Relaxed structures: Mg3Zn5O8

In Mg3Zn5O8, one Mg atom in 9 (site 1 of 3) was replaced by Al, Y or La. All runs used one cell of 48 atoms, in which the atoms and the lattice relaxed.

Mg3Zn5O8 (P3m1), relaxed in PBEsol (VASP):
{"group": "P3m1", "cell": {"a": 3.259, "c": 20.626}, "sites": [["Mg", "1b", "1/3", "2/3", 0.0016], ["Mg", "1b", "1/3", "2/3", 0.2511], ["Mg", "1b", "1/3", "2/3", 0.752], ["O", "1b", "1/3", "2/3", 0.1548], ["O", "1b", "1/3", "2/3", 0.4037], ["O", "1b", "1/3", "2/3", 0.6557], ["O", "1b", "1/3", "2/3", 0.9053], ["O", "1c", "2/3", "1/3", 0.0287], ["O", "1c", "2/3", "1/3", 0.2783], ["O", "1c", "2/3", "1/3", 0.5293], ["O", "1c", "2/3", "1/3", 0.7792], ["Zn", "1b", "1/3", "2/3", 0.5002], ["Zn", "1c", "2/3", "1/3", 0.1246], ["Zn", "1c", "2/3", "1/3", 0.3743], ["Zn", "1c", "2/3", "1/3", 0.6256], ["Zn", "1c", "2/3", "1/3", 0.8751]]}

Al substituting for Mg (site 1 of 3) in Mg3Zn5O8 (P3m1), 1 in 9, relaxed in PBEsol (VASP):
{"group": "P31m", "cell": {"a": 5.649, "c": 20.604}, "sites": [["Al", "1a", 0, 0, 0.9998], ["Mg", "1a", 0, 0, 0.254], ["Mg", "1a", 0, 0, 0.7511], ["Mg", "2b", "1/3", "2/3", 0.0033], ["Mg", "2b", "1/3", "2/3", 0.2502], ["Mg", "2b", "1/3", "2/3", 0.752], ["O", "1a", 0, 0, 0.1569], ["O", "1a", 0, 0, 0.4013], ["O", "1a", 0, 0, 0.6557], ["O", "1a", 0, 0, 0.9126], ["O", "2b", "1/3", "2/3", 0.1511], ["O", "2b", "1/3", "2/3", 0.4026], ["O", "2b", "1/3", "2/3", 0.6563], ["O", "2b", "1/3", "2/3", 0.9081], ["O", "3c", 0, 0.6641, 0.2765], ["O", "3c", 0, 0.6672, 0.5285], ["O", "3c", 0, 0.6682, 0.7811], ["O", "3c", 0, 0.6954, 0.0264], ["Zn", "1a", 0, 0, 0.4986], ["Zn", "2b", "1/3", "2/3", 0.4995], ["Zn", "3c", 0, 0.6629, 0.8759], ["Zn", "3c", 0, 0.6648, 0.3738], ["Zn", "3c", 0, 0.6664, 0.6247], ["Zn", "3c", 0, 0.6727, 0.1272]]}

Y substituting for Mg (site 1 of 3) in Mg3Zn5O8 (P3m1), 1 in 9, relaxed in PBEsol (VASP):
{"group": "P31m", "cell": {"a": 5.726, "c": 20.467}, "sites": [["Mg", "1a", 0, 0, 0.2517], ["Mg", "1a", 0, 0, 0.7514], ["Mg", "2b", "1/3", "2/3", 0.0012], ["Mg", "2b", "1/3", "2/3", 0.25], ["Mg", "2b", "1/3", "2/3", 0.7415], ["O", "1a", 0, 0, 0.0912], ["O", "1a", 0, 0, 0.3483], ["O", "1a", 0, 0, 0.5966], ["O", "1a", 0, 0, 0.8556], ["O", "2b", "1/3", "2/3", 0.0967], ["O", "2b", "1/3", "2/3", 0.3468], ["O", "2b", "1/3", "2/3", 0.6006], ["O", "2b", "1/3", "2/3", 0.8396], ["O", "3c", 0, 0.632, 0.9674], ["O", "3c", 0, 0.6647, 0.474], ["O", "3c", 0, 0.6686, 0.2229], ["O", "3c", 0, 0.6729, 0.723], ["Y", "1a", 0, 0, 0.9842], ["Zn", "1a", 0, 0, 0.4988], ["Zn", "2b", "1/3", "2/3", 0.5017], ["Zn", "3c", 0, 0.6486, 0.8672], ["Zn", "3c", 0, 0.665, 0.3765], ["Zn", "3c", 0, 0.6672, 0.1272], ["Zn", "3c", 0, 0.6716, 0.6244]]}

La substituting for Mg (site 1 of 3) in Mg3Zn5O8 (P3m1), 1 in 9, relaxed in PBEsol (VASP):
{"group": "P31m", "cell": {"a": 5.737, "c": 20.567}, "sites": [["La", "1a", 0, 0, 0.0145], ["Mg", "1a", 0, 0, 0.2501], ["Mg", "1a", 0, 0, 0.748], ["Mg", "2b", "1/3", "2/3", 0.2602], ["Mg", "2b", "1/3", "2/3", 0.7478], ["Mg", "2b", "1/3", "2/3", 0.9983], ["O", "1a", 0, 0, 0.1468], ["O", "1a", 0, 0, 0.4039], ["O", "1a", 0, 0, 0.6515], ["O", "1a", 0, 0, 0.9015], ["O", "2b", "1/3", "2/3", 0.1628], ["O", "2b", "1/3", "2/3", 0.4001], ["O", "2b", "1/3", "2/3", 0.6517], ["O", "2b", "1/3", "2/3", 0.9029], ["O", "3c", 0, 0.6113, 0.0351], ["O", "3c", 0, 0.665, 0.5258], ["O", "3c", 0, 0.6664, 0.7752], ["O", "3c", 0, 0.6729, 0.2785], ["Zn", "1a", 0, 0, 0.5011], ["Zn", "2b", "1/3", "2/3", 0.4986], ["Zn", "3c", 0, 0.646, 0.1342], ["Zn", "3c", 0, 0.6637, 0.8704], ["Zn", "3c", 0, 0.666, 0.6228], ["Zn", "3c", 0, 0.6716, 0.3765]]}
